Relaxed structures: BaInP

Films of BaInP were cut with (100) or (110) faces. Each has the bulk's composition, and bare surfaces. Indices refer to the conventional cell of the ordered crystal (P4/nmm). The in-plane lattice was held at the bulk's, and all atoms relaxed.

BaInP (P4/nmm), relaxed in r2SCAN+SOC:
{"group": "P4/nmm", "origin": 2, "cell": {"a": 4.594, "c": 9.485}, "sites": [["Ba", "2c", 0.25, 0.25, 0.8341], ["In", "2c", 0.25, 0.25, 0.4386], ["P", "2c", 0.25, 0.25, 0.1794]]}

The (100) surface of BaInP (P4/nmm), 11.3 Å film, relaxed in r2SCAN:
15
Lattice="4.5947 0 0 0 9.4901 0 0 0 22.0158" pbc="T T F"
P 0 1.717 6.502
Ba 0 8.051 6.537
In 0 4.07 7.033
P 2.297 7.828 8.609
Ba 2.297 1.53 8.75
In 2.297 5.304 8.71
P 0 1.697 11.008
In 0 4.162 11.008
Ba 0 7.854 11.008
Ba 2.297 1.53 13.266
In 2.297 5.304 13.305
P 2.297 7.828 13.406
In 0 4.07 14.983
P 0 1.717 15.514
Ba 0 8.051 15.478

The (100) surface of BaInP (P4/nmm), 11.3 Å film, relaxed in PBEsol:
15
Lattice="4.5082 0 0 0 9.35 0 0 0 22.0158" pbc="T T F"
P 0 1.672 6.569
Ba 0 7.909 6.595
In 0 4.024 7.154
P 2.254 7.746 8.654
Ba 2.254 1.507 8.789
In 2.254 5.229 8.806
P 0 1.65 11.008
In 0 4.116 11.008
Ba 0 7.729 11.008
Ba 2.254 1.507 13.227
In 2.254 5.229 13.21
P 2.254 7.746 13.362
In 0 4.024 14.862
P 0 1.672 15.447
Ba 0 7.909 15.421

The (100) surface of BaInP (P4/nmm), 11.3 Å film, relaxed in r2SCAN+SOC:
15
Lattice="4.5936 0 0 0 9.485 0 0 0 22.0158" pbc="T T F"
P 0 1.716 6.504
Ba 0 8.045 6.539
In 0 4.069 7.036
P 2.297 7.823 8.61
In 2.297 5.301 8.71
Ba 2.297 1.531 8.751
P 0 1.695 11.008
In 0 4.159 11.008
Ba 0 7.848 11.008
Ba 2.297 1.531 13.265
In 2.297 5.301 13.306
P 2.297 7.823 13.406
In 0 4.069 14.98
P 0 1.716 15.512
Ba 0 8.045 15.477

The (110) surface of BaInP (P4/nmm), 9.6 Å film, relaxed in r2SCAN:
18
Lattice="9.4901 0 0 0 6.4979 0 0 0 19.3751" pbc="T T F"
P 7.787 1.624 6.427
P 1.703 4.873 6.427
Ba 1.573 1.624 6.458
Ba 7.917 4.873 6.458
In 5.367 1.624 6.793
In 4.123 4.873 6.793
P 1.679 1.624 9.688
In 4.155 1.624 9.688
Ba 7.99 1.624 9.688
Ba 1.5 4.873 9.688
In 5.335 4.873 9.688
P 7.811 4.873 9.688
In 5.367 1.624 12.582
In 4.123 4.873 12.582
Ba 1.573 1.624 12.917
P 7.787 1.624 12.948
P 1.703 4.873 12.948
Ba 7.917 4.873 12.917

The (110) surface of BaInP (P4/nmm), 9.6 Å film, relaxed in PBEsol:
18
Lattice="9.35 0 0 0 6.3755 0 0 0 19.3751" pbc="T T F"
Ba 1.565 1.594 6.5
P 7.705 1.594 6.48
P 1.645 4.782 6.48
Ba 7.785 4.782 6.5
In 5.285 1.594 6.862
In 4.065 4.782 6.862
P 1.627 1.594 9.688
In 4.096 1.594 9.688
Ba 7.87 1.594 9.688
Ba 1.48 4.782 9.688
In 5.254 4.782 9.688
P 7.723 4.782 9.688
In 5.285 1.594 12.513
In 4.065 4.782 12.513
Ba 1.565 1.594 12.875
P 7.705 1.594 12.895
P 1.645 4.782 12.895
Ba 7.785 4.782 12.875

The (110) surface of BaInP (P4/nmm), 9.6 Å film, relaxed in r2SCAN+SOC:
18
Lattice="9.485 0 0 0 6.4963 0 0 0 19.3751" pbc="T T F"
P 7.783 1.624 6.429
P 1.702 4.872 6.429
Ba 1.575 1.624 6.457
Ba 7.91 4.872 6.457
In 5.365 1.624 6.799
In 4.12 4.872 6.799
P 1.679 1.624 9.688
In 4.153 1.624 9.688
Ba 7.986 1.624 9.688
Ba 1.499 4.872 9.688
In 5.332 4.872 9.688
P 7.806 4.872 9.688
In 5.365 1.624 12.576
In 4.12 4.872 12.576
Ba 1.575 1.624 12.918
P 7.783 1.624 12.946
P 1.702 4.872 12.946
Ba 7.91 4.872 12.918
